Relaxed structures: As2Se3

Biaxial strain was applied to As2Se3 in the (0001) plane. Positive strain is tensile. The atoms and the rest of the lattice relaxed, so that the only stress is the imposed one.

As2Se3 (P-3m1), relaxed in optB86b-vdW (VASP):
{"group": "P-3m1", "cell": {"a": 3.788, "c": 9.486}, "sites": [["As", "2d", "1/3", "2/3", 0.186], ["Se", "1a", 0, 0, 0], ["Se", "2d", "1/3", "2/3", 0.6578]]}

As2Se3 (P-3m1), relaxed in rev-vdW-DF2 (CP2K):
{"group": "P-3m1", "cell": {"a": 3.819, "c": 9.554}, "sites": [["As", "2d", "1/3", "2/3", 0.1858], ["Se", "1a", 0, 0, 0], ["Se", "2d", "1/3", "2/3", 0.6586]]}

As2Se3 (P-3m1), +0.8% biaxial strain in the (0001) plane, relaxed in HSE06+D3 (VASP):
{"group": "P-3m1", "cell": {"a": 3.765, "c": 9.545}, "sites": [["As", "2d", "1/3", "2/3", 0.1817], ["Se", "1a", 0, 0, 0], ["Se", "2d", "1/3", "2/3", 0.6681]]}

As2Se3 (P-3m1), +0.8% biaxial strain in the (0001) plane, relaxed in rVV10 (our DFT code):
{"group": "P-3m1", "cell": {"a": 3.888, "c": 9.499}, "sites": [["As", "2d", "1/3", "2/3", 0.1886], ["Se", "1a", 0, 0, 0], ["Se", "2d", "1/3", "2/3", 0.6566]]}

As2Se3 (P-3m1), +0.8% biaxial strain in the (0001) plane, relaxed in r2SCAN+D3(BJ) (our DFT code):
{"group": "P-3m1", "cell": {"a": 3.788, "c": 9.455}, "sites": [["As", "2d", "1/3", "2/3", 0.1842], ["Se", "1a", 0, 0, 0], ["Se", "2d", "1/3", "2/3", 0.6628]]}

As2Se3 (P-3m1), +0.8% biaxial strain in the (0001) plane, relaxed in optB86b-vdW (VASP):
{"group": "P-3m1", "cell": {"a": 3.818, "c": 9.428}, "sites": [["As", "2d", "1/3", "2/3", 0.186], ["Se", "1a", 0, 0, 0], ["Se", "2d", "1/3", "2/3", 0.658]]}

As2Se3 (P-3m1), +0.8% biaxial strain in the (0001) plane, relaxed in rev-vdW-DF2 (CP2K):
{"group": "P-3m1", "cell": {"a": 3.849, "c": 9.495}, "sites": [["As", "2d", "1/3", "2/3", 0.1859], ["Se", "1a", 0, 0, 0], ["Se", "2d", "1/3", "2/3", 0.6587]]}

As2Se3 (P-3m1), +1.6% biaxial strain in the (0001) plane, relaxed in HSE06+D3 (VASP):
{"group": "P-3m1", "cell": {"a": 3.795, "c": 9.495}, "sites": [["As", "2d", "1/3", "2/3", 0.1816], ["Se", "1a", 0, 0, 0], ["Se", "2d", "1/3", "2/3", 0.6686]]}

As2Se3 (P-3m1), +1.6% biaxial strain in the (0001) plane, relaxed in rVV10 (our DFT code):
{"group": "P-3m1", "cell": {"a": 3.919, "c": 9.436}, "sites": [["As", "2d", "1/3", "2/3", 0.1887], ["Se", "1a", 0, 0, 0], ["Se", "2d", "1/3", "2/3", 0.6566]]}

As2Se3 (P-3m1), +1.6% biaxial strain in the (0001) plane, relaxed in r2SCAN+D3(BJ) (our DFT code):
{"group": "P-3m1", "cell": {"a": 3.818, "c": 9.401}, "sites": [["As", "2d", "1/3", "2/3", 0.1842], ["Se", "1a", 0, 0, 0], ["Se", "2d", "1/3", "2/3", 0.663]]}

As2Se3 (P-3m1), +1.6% biaxial strain in the (0001) plane, relaxed in optB86b-vdW (VASP):
{"group": "P-3m1", "cell": {"a": 3.849, "c": 9.367}, "sites": [["As", "2d", "1/3", "2/3", 0.186], ["Se", "1a", 0, 0, 0], ["Se", "2d", "1/3", "2/3", 0.6582]]}

As2Se3 (P-3m1), +1.6% biaxial strain in the (0001) plane, relaxed in rev-vdW-DF2 (CP2K):
{"group": "P-3m1", "cell": {"a": 3.88, "c": 9.436}, "sites": [["As", "2d", "1/3", "2/3", 0.186], ["Se", "1a", 0, 0, 0], ["Se", "2d", "1/3", "2/3", 0.6588]]}

As2Se3 (P-3m1), +2.4% biaxial strain in the (0001) plane, relaxed in HSE06+D3 (VASP):
{"group": "P-3m1", "cell": {"a": 3.825, "c": 9.442}, "sites": [["As", "2d", "1/3", "2/3", 0.1816], ["Se", "1a", 0, 0, 0], ["Se", "2d", "1/3", "2/3", 0.6689]]}

As2Se3 (P-3m1), +2.4% biaxial strain in the (0001) plane, relaxed in rVV10 (our DFT code):
{"group": "P-3m1", "cell": {"a": 3.95, "c": 9.374}, "sites": [["As", "2d", "1/3", "2/3", 0.1889], ["Se", "1a", 0, 0, 0], ["Se", "2d", "1/3", "2/3", 0.6566]]}

As2Se3 (P-3m1), +2.4% biaxial strain in the (0001) plane, relaxed in r2SCAN+D3(BJ) (our DFT code):
{"group": "P-3m1", "cell": {"a": 3.848, "c": 9.344}, "sites": [["As", "2d", "1/3", "2/3", 0.1842], ["Se", "1a", 0, 0, 0], ["Se", "2d", "1/3", "2/3", 0.6632]]}

As2Se3 (P-3m1), +2.4% biaxial strain in the (0001) plane, relaxed in optB86b-vdW (VASP):
{"group": "P-3m1", "cell": {"a": 3.879, "c": 9.305}, "sites": [["As", "2d", "1/3", "2/3", 0.186], ["Se", "1a", 0, 0, 0], ["Se", "2d", "1/3", "2/3", 0.6583]]}

As2Se3 (P-3m1), +2.4% biaxial strain in the (0001) plane, relaxed in rev-vdW-DF2 (CP2K):
{"group": "P-3m1", "cell": {"a": 3.91, "c": 9.374}, "sites": [["As", "2d", "1/3", "2/3", 0.1861], ["Se", "1a", 0, 0, 0], ["Se", "2d", "1/3", "2/3", 0.6588]]}

As2Se3 (P-3m1), +2.4% biaxial strain in the (0001) plane, other dimensions held, relaxed in HSE06+D3 (VASP):
{"group": "P-3m1", "cell": {"a": 3.825, "c": 9.594}, "sites": [["As", "2d", "1/3", "2/3", 0.1792], ["Se", "1a", 0, 0, 0], ["Se", "2d", "1/3", "2/3", 0.6734]]}

As2Se3 (P-3m1), +2.4% biaxial strain in the (0001) plane, other dimensions held, relaxed in rVV10 (our DFT code):
{"group": "P-3m1", "cell": {"a": 3.95, "c": 9.558}, "sites": [["As", "2d", "1/3", "2/3", 0.1868], ["Se", "1a", 0, 0, 0], ["Se", "2d", "1/3", "2/3", 0.6611]]}

As2Se3 (P-3m1), +2.4% biaxial strain in the (0001) plane, other dimensions held, relaxed in r2SCAN+D3(BJ) (our DFT code):
{"group": "P-3m1", "cell": {"a": 3.848, "c": 9.509}, "sites": [["As", "2d", "1/3", "2/3", 0.1821], ["Se", "1a", 0, 0, 0], ["Se", "2d", "1/3", "2/3", 0.6676]]}

As2Se3 (P-3m1), +2.4% biaxial strain in the (0001) plane, other dimensions held, relaxed in optB86b-vdW (VASP):
{"group": "P-3m1", "cell": {"a": 3.879, "c": 9.486}, "sites": [["As", "2d", "1/3", "2/3", 0.1837], ["Se", "1a", 0, 0, 0], ["Se", "2d", "1/3", "2/3", 0.6631]]}

As2Se3 (P-3m1), +2.4% biaxial strain in the (0001) plane, other dimensions held, relaxed in rev-vdW-DF2 (CP2K):
{"group": "P-3m1", "cell": {"a": 3.91, "c": 9.554}, "sites": [["As", "2d", "1/3", "2/3", 0.1839], ["Se", "1a", 0, 0, 0], ["Se", "2d", "1/3", "2/3", 0.6635]]}
